Relaxed structures: SnSi3Ge4

The amount of B in SnSi3Ge4 was varied, by putting it in place of one Si atom (site 2 of 3) in cells of 32 and 16 atoms. In each cell the atoms and the lattice relaxed.

SnSi3Ge4 (Cm), relaxed in r2SCAN (VASP):
{"group": "Cm", "cell": {"a": 13.327, "b": 4.016, "c": 6.97, "beta": 99.93}, "sites": [["Ge", "2a", 0.0494, 0, 0.6833], ["Ge", "2a", 0.0661, 0.5, 0.1879], ["Ge", "2a", 0.3145, 0, 0.4193], ["Ge", "2a", 0.3204, 0.5, 0.9604], ["Si", "2a", 0.0023, 0, 0.0061], ["Si", "2a", 0.2507, 0.5, 0.2501], ["Si", "2a", 0.4972, 0, 0.493], ["Sn", "2a", 0.2494, 0, 0.7499]]}

SnSi3Ge4 (Cm), relaxed in PBEsol (GPAW):
{"group": "Cm", "cell": {"a": 13.336, "b": 4.02, "c": 6.972, "beta": 99.95}, "sites": [["Ge", "2a", 0.0497, 0, 0.6833], ["Ge", "2a", 0.066, 0.5, 0.1878], ["Ge", "2a", 0.3145, 0, 0.4199], ["Ge", "2a", 0.3201, 0.5, 0.9596], ["Si", "2a", 0.0024, 0, 0.0061], ["Si", "2a", 0.2505, 0.5, 0.2505], ["Si", "2a", 0.4975, 0, 0.493], ["Sn", "2a", 0.2493, 0, 0.7498]]}

SnSi3Ge4 (Cm), relaxed in LDA (VASP):
{"group": "Cm", "cell": {"a": 13.271, "b": 4.0, "c": 6.938, "beta": 99.95}, "sites": [["Ge", "2a", 0.0494, 0, 0.6831], ["Ge", "2a", 0.0661, 0.5, 0.1879], ["Ge", "2a", 0.3145, 0, 0.4195], ["Ge", "2a", 0.3203, 0.5, 0.9602], ["Si", "2a", 0.0024, 0, 0.0062], ["Si", "2a", 0.2505, 0.5, 0.2505], ["Si", "2a", 0.4975, 0, 0.4928], ["Sn", "2a", 0.2493, 0, 0.7498]]}

B substituting for Si (site 2 of 3) in SnSi3Ge4 (Cm), 8.33% B, relaxed in r2SCAN (VASP):
32
Lattice="6.6398 -5.9333 0.0115 5.4452 1.9787 6.839 -7.8217 -1.9627 6.7997" pbc="T T T"
Si 6.686 -5.909 0.109
Ge 0.681 -2.013 1.278
Si 3.061 -2.013 1.744
Ge 3.929 -3.955 2.91
B 6.006 -3.947 3.362
Si -0.608 -1.925 3.362
Ge 6.41 -5.725 4.535
Ge 6.424 -2.181 4.535
Ge -0.142 -3.932 4.678
Sn 2.448 -3.949 5.046
Sn -4.216 -1.954 5.091
Sn 2.335 0.013 5.084
Ge -3.516 -3.966 6.547
Ge 3.102 -5.906 6.603
Ge 9.78 -3.981 6.592
Ge 3.112 -1.973 6.56
Si 5.484 -5.886 6.815
Si 5.485 -1.987 6.799
Si -1.158 -3.984 6.894
Ge 6.121 -3.929 8.121
Ge -0.551 -1.951 8.08
Ge -0.657 -5.922 8.319
Si 1.822 -1.968 8.528
Si 1.771 -5.916 8.558
Si 8.509 -3.9 8.57
Ge 2.499 -3.95 9.703
Ge -4.132 -1.966 9.679
Ge 2.504 0.011 9.682
Si 4.838 -3.936 10.196
Si -1.798 -2.004 10.188
Ge -1.346 0.002 11.51
Sn 1.164 -3.968 11.915

B substituting for Si (site 2 of 3) in SnSi3Ge4 (Cm), 8.33% B, relaxed in PBEsol (GPAW):
32
Lattice="6.6421 -5.9368 0.013 5.4487 1.9799 6.8326 -7.826 -1.9675 6.7938" pbc="T T T"
Si 6.693 -5.911 0.117
Ge 0.682 -2.018 1.276
Si 3.061 -2.02 1.75
Ge 3.945 -3.957 2.911
B 6.012 -3.952 3.361
Si -0.604 -1.924 3.361
Ge 6.411 -5.718 4.524
Ge 6.429 -2.194 4.522
Ge -0.138 -3.935 4.677
Sn 2.45 -3.954 5.036
Sn -4.215 -1.955 5.086
Sn 2.329 0.011 5.08
Ge -3.522 -3.97 6.535
Ge 3.109 -1.975 6.547
Ge 3.097 -5.906 6.596
Ge 9.785 -3.986 6.58
Si 5.487 -5.889 6.805
Si 5.489 -1.988 6.786
Si -1.158 -3.995 6.893
Ge 6.123 -3.931 8.111
Ge -0.557 -1.952 8.069
Ge -0.668 -5.929 8.327
Si 1.816 -1.975 8.523
Si 1.759 -5.924 8.557
Si 8.509 -3.898 8.566
Ge 2.5 -3.955 9.701
Ge -4.134 -1.969 9.675
Ge 2.507 0.011 9.671
Si 4.845 -3.942 10.188
Si -1.793 -2.012 10.184
Ge -1.34 -0.001 11.502
Sn 1.159 -3.976 11.908

B substituting for Si (site 2 of 3) in SnSi3Ge4 (Cm), 8.33% B, relaxed in LDA (VASP):
32
Lattice="6.611 -5.9051 0.0127 5.4227 1.9693 6.8027 -7.7883 -1.9555 6.7632" pbc="T T T"
Si 6.663 -5.879 0.116
Ge 0.681 -2.008 1.27
Si 3.046 -2.008 1.742
Ge 3.926 -3.936 2.897
B 5.983 -3.93 3.344
Si -0.601 -1.913 3.344
Ge 6.379 -5.687 4.503
Ge 6.396 -2.182 4.501
Ge -0.14 -3.913 4.654
Sn 2.439 -3.932 5.014
Sn -4.196 -1.944 5.063
Sn 2.318 0.011 5.057
Ge -3.502 -3.949 6.511
Ge 3.097 -1.964 6.523
Ge 3.085 -5.875 6.572
Ge 9.741 -3.965 6.557
Si 5.462 -5.857 6.774
Si 5.465 -1.978 6.755
Si -1.15 -3.972 6.861
Ge -0.553 -1.94 8.033
Ge 6.096 -3.91 8.075
Ge -0.664 -5.897 8.289
Si 1.752 -5.89 8.519
Si 8.47 -3.876 8.528
Si 1.808 -1.962 8.485
Ge -4.113 -1.958 9.63
Ge 2.495 0.012 9.627
Ge 2.489 -3.933 9.655
Si 4.822 -3.919 10.141
Si -1.785 -1.999 10.136
Ge -1.338 0 11.45
Sn 1.155 -3.953 11.854

B substituting for Si (site 2 of 3) in SnSi3Ge4 (Cm), 16.7% B, relaxed in r2SCAN (VASP):
16
Lattice="-6.6157 1.9491 -0.03 0.0001 7.7964 -0.0087 1.1741 -3.8907 -6.7554" pbc="T T T"
Si -5.383 -1.931 -6.769
Si -5.399 1.941 -6.763
Ge -4.778 3.915 -5.506
Ge -4.9 -0.004 -5.328
Si -2.472 -0.039 -5.029
Si -2.407 3.939 -5.046
Ge -1.734 1.948 -3.941
Ge -1.517 5.865 -3.896
B 0.548 -1.949 -3.439
Si 0.58 1.95 -3.411
Ge -5.647 1.779 -2.29
Ge -5.653 6.023 -2.295
Sn -3.079 5.86 -1.81
Sn -3.093 1.937 -1.74
Ge -2.288 7.78 -0.253
Ge -2.339 3.929 -0.242

B substituting for Si (site 2 of 3) in SnSi3Ge4 (Cm), 16.7% B, relaxed in PBEsol (GPAW):
16
Lattice="-6.6257 1.9491 -0.0311 -0.0021 7.7892 -0.0089 1.1757 -3.8873 -6.743" pbc="T T T"
Si -5.387 -1.923 -6.762
Si -5.405 1.938 -6.754
Ge -4.79 3.914 -5.497
Ge -4.917 -0.003 -5.308
Si -2.489 -0.046 -5.014
Si -2.42 3.942 -5.032
Ge -1.734 1.945 -3.934
Ge -1.506 5.86 -3.886
B 0.555 -1.946 -3.433
Si 0.585 1.949 -3.398
Ge -5.652 1.77 -2.292
Ge -5.664 6.031 -2.297
Sn -3.09 5.855 -1.818
Sn -3.1 1.935 -1.738
Ge -2.293 7.768 -0.257
Ge -2.346 3.93 -0.244

B substituting for Si (site 2 of 3) in SnSi3Ge4 (Cm), 16.7% B, relaxed in LDA (VASP):
16
Lattice="-6.5939 1.9396 -0.0313 -0.0022 7.7505 -0.0088 1.1698 -3.8681 -6.7101" pbc="T T T"
Si -5.361 -1.914 -6.729
Si -5.379 1.928 -6.721
Ge -4.766 3.895 -5.47
Ge -4.892 -0.003 -5.282
Si -2.477 -0.045 -4.989
Si -2.408 3.922 -5.007
Ge -1.725 1.935 -3.917
Ge -1.498 5.831 -3.869
B 0.551 -1.936 -3.417
Si 0.581 1.939 -3.383
Ge -5.629 1.761 -2.282
Ge -5.64 6.001 -2.287
Sn -3.076 5.826 -1.808
Sn -3.087 1.926 -1.73
Ge -2.281 7.731 -0.253
Ge -2.333 3.911 -0.239
